Crystal record: BaSrCu2Si2 (P-3m1)

The starting structure is a calculated one from the Alexandria database (agm004752433).

Structure relaxed by r2SCAN in our DFT code. Also run on that structure: the hybrid HSE06 (our DFT code). Relaxed separately: PBEsol (our DFT code) and the machine-learned potential PET-OMAD-S.

Computing times, on virtual CPUs of a shared AMD EPYC server
Method | k-points | One run
r2SCAN (our DFT code) | 10×10×4 | 61 s on 1 CPU
r2SCAN (GPAW) | 10×10×4 | not given
PBEsol (our DFT code) | 10×10×4 | 36 s on 1 CPU
r2SCAN+SOC (our DFT code) | 10×10×4 | 2 min on 1 CPU
HSE06 (our DFT code) | 10×10×4 | 71 s on 6 CPUs
PET-OMAD-S | n/a | under 1 s on 1 CPU
One run is the wall time to compute the 6-atom cell from scratch, at fixed geometry with those k-points, plus any analysis of its bands, orbitals and charges, which differs between methods.

HSE06 tends to make a metal's bands too wide and its moments too large, so a GGA is often nearer to measurement. The density of states is a broadened average over interpolated bands, and can be 20% or more from the value at the Fermi level itself.

The crystal is trigonal (P-3m1). Its primitive cell in JSON:
{"lattice_angstrom": [[4.1332, 0.0, 0.0], [-2.0666, 3.5794, 0.0], [0.0, 0.0, 9.6837]], "species": ["Si", "Si", "Cu", "Cu", "Sr", "Ba"], "fractional": [[0.3333, 0.6667, 0.7406], [0.6667, 0.3333, 0.2594], [0.3333, 0.6667, 0.2618], [0.6667, 0.3333, 0.7382], [0.0, 0.0, 0.5], [0.0, 0.0, 0.0]]}

Formation energy (eV/atom): r2SCAN gives −0.344, PBEsol gives −0.315, PET-OMAD-S gives −0.302
Volume per atom (Å³): r2SCAN gives 23.88, PBEsol gives 23.02, PET-OMAD-S gives 23.13
Bulk modulus (GPa): PBEsol gives 59, PET-OMAD-S gives 55
Density of states at E_F (states/eV per atom): r2SCAN gives 0.65, HSE06 gives 0.51, PBEsol gives 0.68
Shear modulus (GPa): PBEsol gives 27, PET-OMAD-S gives 22
Debye temperature from elasticity (K): PBEsol gives 272, PET-OMAD-S gives 249
Highest phonon at Γ (cm⁻¹): PBEsol gives 296, PET-OMAD-S gives 294

It has no band gap in r2SCAN. It has none in HSE06 either.

At 0 K, PBEsol finds no imaginary vibration at the zone centre, though PET-OMAD-S finds it unstable, with imaginary vibration in a supercell of 24 atoms (down to 57i cm⁻¹).